Relaxed structures: CuFe2O4

In CuFe2O4, a fraction x of the Cu atoms was replaced by Co. Every composition used one cell of 14 atoms with 2 of these sites, and the atoms and the lattice relaxed.

CoCuFe4O8 (F-43m), spin-polarized, relaxed in PBEsol (VASP):
{"group": "F-43m", "cell": {"a": 8.033}, "sites": [["Co", "4c", 0.25, 0.25, 0.25], ["Cu", "4b", 0, 0, 0.5], ["Fe", "16e", 0.1244, 0.1244, 0.8756], ["O", "16e", 0.1149, 0.1149, 0.1149], ["O", "16e", 0.1389, 0.1389, 0.6389]]}
